Relaxed structures: ScVO4

In ScVO4, one O atom in 24 was replaced by C or Ge. All runs used one cell of 36 atoms, in which the atoms and the lattice relaxed.

C substituting for O in ScVO4 (I41/amd), 1 in 24, spin-polarized, relaxed in r2SCAN (VASP):
36
Lattice="-6.7893 0 0 0 -6.8467 0.0419 -3.3947 -3.48 9.2786" pbc="T T T"
V -3.395 -3.294 0.104
O -4.722 -6.959 0.507
O -2.067 -6.959 0.507
O -4.722 -3.338 1.182
O -2.068 -3.338 1.182
V -3.395 -6.847 1.581
Sc -6.789 -3.404 1.583
O -6.789 -5.509 2.009
O -6.789 -1.306 1.998
O -3.395 -5.492 2.611
O -3.395 -1.274 2.703
V -6.789 -6.822 3.099
Sc -3.395 -3.401 3.112
O -5.479 -3.39 3.566
O -1.31 -3.39 3.566
O -8.093 -6.829 4.212
O -5.485 -6.829 4.212
Sc -3.395 -6.915 4.672
V -6.789 -3.375 4.651
O -3.395 -4.805 5.088
O -3.395 -2.168 5.087
O -6.789 -4.729 5.704
O -6.789 -8.93 5.811
Sc -6.789 -6.81 6.114
V -3.395 -3.494 6.177
O -8.871 -6.93 6.644
O -4.708 -6.93 6.644
O -8.882 -3.504 7.281
O -4.697 -3.504 7.281
V -3.395 -6.929 7.746
Sc -6.789 -3.635 7.657
O -6.789 -5.678 8.048
C -6.789 -8.399 8.486
O -3.395 -8.237 8.849
O -3.395 -5.605 8.826
Sc -3.395 -3.498 9.247

C substituting for O in ScVO4 (I41/amd), 1 in 24, spin-polarized, relaxed in PBEsol (VASP):
36
Lattice="-6.7742 0 0 0 -6.8229 0.0431 -3.3871 -3.4701 9.2036" pbc="T T T"
V -3.387 -3.294 0.102
O -4.716 -6.924 0.496
O -2.058 -6.924 0.496
O -4.715 -3.341 1.178
O -2.059 -3.341 1.178
V -3.387 -6.817 1.568
Sc -6.774 -3.39 1.57
O -6.774 -5.481 1.993
O -6.774 -1.301 1.968
O -3.387 -5.471 2.607
O -3.387 -1.275 2.676
V -6.774 -6.797 3.075
Sc -3.387 -3.388 3.088
O -5.463 -3.365 3.536
O -1.311 -3.365 3.536
O -8.08 -6.811 4.183
O -5.469 -6.811 4.183
Sc -3.387 -6.892 4.633
V -6.774 -3.355 4.616
O -3.387 -4.793 5.045
O -3.387 -2.155 5.036
O -6.774 -4.719 5.652
O -6.774 -8.898 5.794
Sc -6.774 -6.79 6.069
V -3.387 -3.479 6.127
O -8.848 -6.91 6.585
O -4.701 -6.91 6.585
O -8.858 -3.489 7.227
O -4.691 -3.489 7.227
Sc -6.774 -3.634 7.59
V -3.387 -6.908 7.683
O -6.774 -5.668 7.968
C -6.774 -8.398 8.435
O -3.387 -8.213 8.786
O -3.387 -5.582 8.758
Sc -3.387 -3.485 9.172

Ge substituting for O in ScVO4 (I41/amd), 1 in 24, spin-polarized, relaxed in r2SCAN (VASP):
36
Lattice="-6.6586 0 0 0 -6.8903 -0.2245 -3.3293 -3.1421 9.6111" pbc="T T T"
V -3.329 -3.208 0.061
O -4.592 -6.618 0.246
O -2.067 -6.618 0.246
O -4.646 -3.331 1.222
O -2.012 -3.331 1.222
V -3.329 -6.795 1.644
Sc -6.659 -3.097 1.674
O -6.659 -0.964 1.915
O -6.659 -5.182 2.23
O -3.329 -5.501 2.796
O -3.329 -1.316 2.778
V -6.659 -6.659 2.993
Sc -3.329 -3.407 3.022
O -5.347 -3.058 3.608
O -1.312 -3.058 3.608
O -7.939 -6.789 4.157
O -5.378 -6.789 4.157
V -6.659 -3.178 4.657
Sc -3.329 -6.626 4.756
O -3.329 -4.484 5.138
O -3.329 -1.812 5.504
O -6.659 -4.66 5.573
O -6.659 -2 5.924
Sc -6.659 -6.771 6.015
V -3.329 -3.259 6.351
O -8.694 -6.645 6.686
O -4.623 -6.645 6.686
Sc -6.659 -3.748 7.425
O -8.703 -3.411 7.495
O -4.614 -3.411 7.495
V -3.329 -6.69 7.833
O -6.659 -5.649 8.065
O -3.329 -8.134 8.688
Ge -6.659 -8.655 8.888
O -3.329 -5.449 9.09
Sc -3.329 -3.301 9.446

Ge substituting for O in ScVO4 (I41/amd), 1 in 24, spin-polarized, relaxed in PBEsol (VASP):
36
Lattice="-6.6321 0 0 0 -6.8747 -0.2355 -3.3161 -3.1169 9.5258" pbc="T T T"
V -3.316 -3.233 0.058
O -4.582 -6.6 0.294
O -2.05 -6.6 0.294
O -4.629 -3.364 1.184
O -2.003 -3.364 1.184
V -3.316 -6.781 1.589
Sc -6.632 -3.084 1.653
O -6.632 -0.962 1.884
O -6.632 -5.15 2.197
O -3.316 -1.343 2.659
O -3.316 -5.519 2.766
V -6.632 -6.633 2.953
Sc -3.316 -3.423 3.001
O -5.314 -3.033 3.543
O -1.318 -3.033 3.543
O -7.919 -6.762 4.113
O -5.345 -6.762 4.113
V -6.632 -3.14 4.595
Sc -3.316 -6.572 4.751
O -3.316 -4.439 5.076
O -3.316 -8.65 5.223
O -6.632 -4.638 5.492
Sc -6.632 -6.736 5.933
O -6.632 -1.973 5.881
V -3.316 -3.221 6.305
O -8.653 -6.603 6.623
O -4.611 -6.603 6.623
Sc -6.632 -3.735 7.319
O -8.663 -3.376 7.459
O -4.601 -3.376 7.459
V -3.316 -6.665 7.774
O -6.632 -5.59 8.012
O -3.316 -8.119 8.616
Ge -6.632 -8.615 8.775
O -3.316 -5.416 9.034
Sc -3.316 -3.299 9.364
